Relaxed structures: La2NiSi3

Films of La2NiSi3 with (11-20) faces were cut to different thicknesses. Each has the bulk's composition, and bare surfaces. Indices refer to the conventional cell of the ordered crystal (P-6m2). The in-plane lattice was held at the bulk's, and all atoms relaxed.

La2NiSi3 (P-6m2), relaxed in LDA (VASP):
{"group": "P-6m2", "cell": {"a": 4.025, "c": 8.51}, "sites": [["La", "2g", 0, 0, 0.2419], ["Ni", "1e", "2/3", "1/3", 0], ["Si", "1c", "1/3", "2/3", 0], ["Si", "1d", "1/3", "2/3", 0.5], ["Si", "1f", "2/3", "1/3", 0.5]]}

The (11-20) surface of La2NiSi3 (P-6m2), 4.0 Å film, relaxed in LDA (VASP):
12
Lattice="8.5092 0 0 0 6.9719 0 0 0 15.0126" pbc="T T F"
Si 0 1.024 6.327
Si 4.255 1.209 6.459
Si 4.255 5.823 6.465
La 2.07 3.498 6.57
La 6.44 3.498 6.57
Ni 0 5.863 6.938
Ni 0 2.377 8.075
La 2.07 0.013 8.443
La 6.44 0.013 8.443
Si 4.255 2.337 8.548
Si 4.255 4.695 8.554
Si 0 4.51 8.685

The (11-20) surface of La2NiSi3 (P-6m2), 6.0 Å film, relaxed in LDA (VASP):
18
Lattice="8.5092 0 0 0 6.9719 0 0 0 17.0252" pbc="T T F"
Si 4.255 1.213 6.42
Si 4.255 5.764 6.43
La 2.097 3.504 6.505
La 6.412 3.504 6.505
Si 0 1.195 6.615
Ni 0 5.924 6.802
Ni 0 2.303 8.513
Si 4.255 2.271 8.513
Si 0 4.499 8.513
Si 4.255 4.64 8.513
La 2.107 6.899 8.513
La 6.403 6.899 8.513
Ni 0 5.924 10.223
Si 0 1.195 10.41
La 2.097 3.504 10.52
La 6.412 3.504 10.52
Si 4.255 1.213 10.606
Si 4.255 5.764 10.595

The (11-20) surface of La2NiSi3 (P-6m2), 8.1 Å film, relaxed in LDA (VASP):
24
Lattice="8.5092 0 0 0 6.9719 0 0 0 19.0378" pbc="T T F"
Si 4.255 1.2 6.404
Si 4.255 5.76 6.411
Si 0 1.2 6.528
La 2.049 3.504 6.554
La 6.46 3.504 6.554
Ni 0 5.921 6.828
La 2.104 6.938 8.421
La 6.405 6.938 8.421
Ni 0 2.318 8.476
Si 4.255 2.295 8.473
Si 4.255 4.65 8.482
Si 0 4.575 8.623
Si 0 1.089 10.414
Si 4.255 1.164 10.556
La 2.104 3.452 10.617
La 6.405 3.452 10.617
Ni 0 5.803 10.562
Si 4.255 5.781 10.565
Ni 0 2.435 12.21
La 2.049 0.018 12.484
La 6.46 0.018 12.484
Si 0 4.686 12.51
Si 4.255 2.274 12.627
Si 4.255 4.686 12.633
